Relaxed structures: Ba4MgZnAs4

Biaxial strain was applied to Ba4MgZnAs4 in the (001) plane. Positive strain is tensile. Indices refer to the conventional cell of the ordered crystal (I222). The atoms and the rest of the lattice relaxed, so that the only stress is the imposed one.

Ba4MgZnAs4 (I222), -0.75% biaxial strain in the (001) plane, relaxed in PBE (VASP):
{"group": "I222", "cell": {"a": 6.627, "b": 7.014, "c": 13.661}, "sites": [["As", "8k", 0.244, 0.2065, 0.3906], ["Ba", "8k", 0.2453, 0.311, 0.6409], ["Mg", "2d", 0, 0.5, 0], ["Zn", "2c", 0, 0, 0.5]]}

Ba4MgZnAs4 (I222), -1.5% biaxial strain in the (001) plane, relaxed in PBE (VASP):
{"group": "I222", "cell": {"a": 6.576, "b": 6.961, "c": 13.731}, "sites": [["As", "8k", 0.2442, 0.2066, 0.3904], ["Ba", "8k", 0.2459, 0.3103, 0.6413], ["Mg", "2d", 0, 0.5, 0], ["Zn", "2c", 0, 0, 0.5]]}

Ba4MgZnAs4 (I222), -2.25% biaxial strain in the (001) plane, relaxed in PBE (VASP):
{"group": "I222", "cell": {"a": 6.526, "b": 6.908, "c": 13.808}, "sites": [["As", "8k", 0.2443, 0.2068, 0.3903], ["Ba", "8k", 0.2465, 0.3096, 0.6418], ["Mg", "2d", 0, 0.5, 0], ["Zn", "2c", 0, 0, 0.5]]}

Ba4MgZnAs4 (I222), -2.25% biaxial strain in the (001) plane, other dimensions held, relaxed in PBE (VASP):
{"group": "I222", "cell": {"a": 6.526, "b": 6.908, "c": 13.595}, "sites": [["As", "8k", 0.2441, 0.2071, 0.39], ["Ba", "8k", 0.2466, 0.3115, 0.6416], ["Mg", "2d", 0, 0.5, 0], ["Zn", "2c", 0, 0, 0.5]]}
